Computed properties of Bi2VSbO8 (P-1)

Bi2VSbO8 was built from BiSbO4 (C2/c) by replacing 50% of the Sb by V in an ordered pattern.

How was it computed?
Structure relaxed by PBE in the program GPAW. Also run on that structure: the hybrid HSE03 (VASP). Relaxed separately: the machine-learned potential SevenNet-0.

Computing times, on virtual CPUs of a shared server
Method | k-points | One run
PBE (GPAW) | 5×5×5 | 3.8 min on 8 CPUs
r2SCAN (VASP) | 5×5×5 | not given
HSE03 (VASP) | 3×3×3 | not given
SevenNet-0 | n/a | under 1 s on 1 CPU
One run is the wall time to compute the 12-atom cell from scratch, at fixed geometry with those k-points, plus any analysis of its bands, orbitals and charges, which differs between methods.

The HSE03 k-mesh misses a band edge, which was reached by a step of 0.50 eV along the PBE bands. Spin-orbit coupling is left out of the properties listed below, though the crystal holds Bi and Sb.

Where are the atoms?
The crystal is triclinic (P-1). Its primitive cell in extended XYZ format, in Å:
12
Lattice="5.9572 -2.4865 0.1778 5.9239 2.4051 0.1816 -1.274 0.0139 5.428" pbc="T T T"
O 5.812 -0.562 5.323
O 3.996 -0.424 3.07
O 4.795 0.495 0.464
O 6.611 0.357 2.718
O 1.44 -0.091 3.986
O 8.678 -0.054 4.491
O 9.167 0.023 1.801
O 1.929 -0.013 1.296
V 2.342 -1.236 2.803
Sb 2.962 1.203 0.091
Bi 5.651 -1.205 1.559
Bi 4.956 1.137 4.229

What does the calculation predict?
Property | Method and value
Band gap (eV) | PBE gives 1.11, HSE03 gives 2.04
Formation energy (eV/atom) | PBE gives −1.539
Volume per atom (Å³) | PBE gives 13.24, SevenNet-0 gives 13.42
Bulk modulus (GPa) | SevenNet-0 gives 102
Harmonic-mean electron mass (m_e) | PBE gives 0.520

In PBE the gap is indirect; the valence edge is mainly O p; the conduction edge is mainly V d.

What is known of its stability?
At 0 K, SevenNet-0 finds no imaginary vibration at the zone centre.